Relaxed structures: Hf2ZrS4Se2

Sheets with different numbers of (001) layers were taken from layered Hf2ZrS4Se2, stacked as in the bulk. Indices refer to the conventional cell of the ordered crystal (Cm). Each sheet stands free in vacuum, and its atoms and in-plane lattice relaxed.

Hf2ZrS4Se2 (Cm), relaxed in HSE06+D3 (VASP):
{"group": "Cm", "cell": {"a": 19.063, "b": 3.669, "c": 6.148, "beta": 90.09}, "sites": [["Hf", "2a", 0.0007, 0, 0.9925], ["Hf", "2a", 0.1674, 0.5, 0.9934], ["S", "2a", 0.1108, 0, 0.7657], ["S", "2a", 0.2213, 0, 0.224], ["S", "2a", 0.2765, 0.5, 0.7595], ["S", "2a", 0.4457, 0, 0.7667], ["Se", "2a", 0.0566, 0.5, 0.2543], ["Se", "2a", 0.3888, 0.5, 0.2537], ["Zr", "2a", 0.3322, 0, 0.9902]]}

Hf2ZrS4Se2 (Cm), relaxed in rVV10 (our DFT code):
{"group": "Cm", "cell": {"a": 19.321, "b": 3.721, "c": 5.982, "beta": 90.1}, "sites": [["Hf", "2a", 0.3324, 0, 0.0063], ["Hf", "2a", 0.4993, 0.5, 0.0097], ["S", "2a", 0.0547, 0.5, 0.2436], ["S", "2a", 0.2236, 0, 0.2511], ["S", "2a", 0.2785, 0.5, 0.7653], ["S", "2a", 0.389, 0.5, 0.2442], ["Se", "2a", 0.1114, 0, 0.7349], ["Se", "2a", 0.4435, 0, 0.7337], ["Zr", "2a", 0.1679, 0.5, 0.0112]]}

Hf2ZrS4Se2 (Cm), relaxed in r2SCAN+D3(BJ) (our DFT code):
{"group": "Cm", "cell": {"a": 19.129, "b": 3.683, "c": 5.997, "beta": 90.1}, "sites": [["Hf", "2a", 0.0007, 0, 0.9917], ["Hf", "2a", 0.1675, 0.5, 0.994], ["S", "2a", 0.111, 0, 0.7599], ["S", "2a", 0.2214, 0, 0.231], ["S", "2a", 0.2763, 0.5, 0.753], ["S", "2a", 0.4456, 0, 0.7603], ["Se", "2a", 0.0565, 0.5, 0.2608], ["Se", "2a", 0.3888, 0.5, 0.2597], ["Zr", "2a", 0.3322, 0, 0.9895]]}

A sheet of Hf2ZrS4Se2 (Cm), 1 layer, relaxed in HSE06+D3 (VASP):
9
Lattice="3.6743 -0.0005 0 -1.8359 9.5458 0 0 0 16.0956" pbc="T T F"
Se 0 2.126 6.526
Se 0.001 8.462 6.525
S 1.838 5.326 6.725
Hf 0.001 6.351 8.141
Hf 1.838 9.533 8.136
Zr 1.838 3.201 8.151
S 1.837 1.034 9.525
S 1.838 7.434 9.54
S 0.001 4.26 9.572

A sheet of Hf2ZrS4Se2 (Cm), 1 layer, relaxed in rVV10 (our DFT code):
9
Lattice="3.7236 -0.0005 0 -1.8608 9.6674 0 0 0 16.0956" pbc="T T F"
Se 0 2.155 6.498
Se 0.001 8.572 6.496
S 1.862 5.393 6.708
Hf 0.001 6.428 8.143
Hf 1.863 9.654 8.147
Zr 1.862 3.242 8.155
S 1.862 1.052 9.544
S 0 4.31 9.588
S 1.863 7.529 9.56

A sheet of Hf2ZrS4Se2 (Cm), 1 layer, relaxed in r2SCAN+D3(BJ) (our DFT code):
9
Lattice="3.6905 -0.0005 0 -1.844 9.5837 0 0 0 16.0956" pbc="T T F"
Se 0 2.135 6.526
Se 0.001 8.496 6.524
S 1.846 5.347 6.724
Hf 0.001 6.375 8.141
Hf 1.846 9.57 8.137
Zr 1.846 3.213 8.152
S 1.845 1.038 9.525
S 1.846 7.464 9.54
S 0.001 4.277 9.572

A sheet of Hf2ZrS4Se2 (Cm), 2 layers, relaxed in HSE06+D3 (VASP):
18
Lattice="3.6715 -0.0006 0 -1.835 9.5387 0 0 0 22.0799" pbc="T T F"
Se 0 2.128 6.423
Se 0.001 8.454 6.417
S 1.836 5.32 6.622
Hf 0.001 6.346 8.038
Hf 1.836 9.525 8.027
Zr 1.836 3.2 8.051
S 1.836 1.03 9.418
S 1.836 7.429 9.432
S 0 4.259 9.471
Se -0.001 2.109 12.619
Se -0.001 8.449 12.62
S 1.834 5.308 12.805
Zr 1.834 3.187 14.237
Hf -0.001 6.334 14.222
Hf 1.835 9.513 14.232
S 1.834 1.025 15.62
S 1.835 7.411 15.627
S -0.001 4.247 15.657

A sheet of Hf2ZrS4Se2 (Cm), 2 layers, relaxed in rVV10 (our DFT code):
18
Lattice="3.722 -0.0005 0 -1.86 9.6633 0 0 0 22.0799" pbc="T T F"
Se 0 2.16 6.492
Se 0.001 8.564 6.481
S 1.861 5.388 6.702
Hf 0 6.424 8.137
Hf 1.862 9.65 8.127
Zr 1.861 3.242 8.155
S 1.861 1.047 9.533
S 0 4.312 9.592
S 1.861 7.527 9.551
Se -0.001 2.137 12.497
Se 0 8.567 12.498
S 1.86 5.375 12.68
Zr 1.86 3.23 14.145
Hf -0.001 6.413 14.121
Hf 1.861 9.637 14.156
S 1.86 1.046 15.548
S 1.86 7.502 15.549
S -0.001 4.302 15.576

A sheet of Hf2ZrS4Se2 (Cm), 2 layers, relaxed in r2SCAN+D3(BJ) (our DFT code):
18
Lattice="3.6867 -0.0005 0 -1.8423 9.5745 0 0 0 22.0799" pbc="T T F"
Se 0 2.138 6.513
Se 0.001 8.486 6.502
S 1.844 5.339 6.708
Zr 1.843 3.211 8.144
Hf 0.001 6.368 8.124
Hf 1.844 9.561 8.113
S 1.843 1.033 9.506
S 1.844 7.457 9.52
S 0 4.277 9.563
Se -0.001 2.115 12.532
Se -0.001 8.485 12.535
S 1.842 5.328 12.708
Zr 1.842 3.2 14.148
Hf -0.001 6.356 14.129
Hf 1.843 9.548 14.152
S 1.842 1.032 15.536
S 1.843 7.435 15.538
S -0.001 4.265 15.567
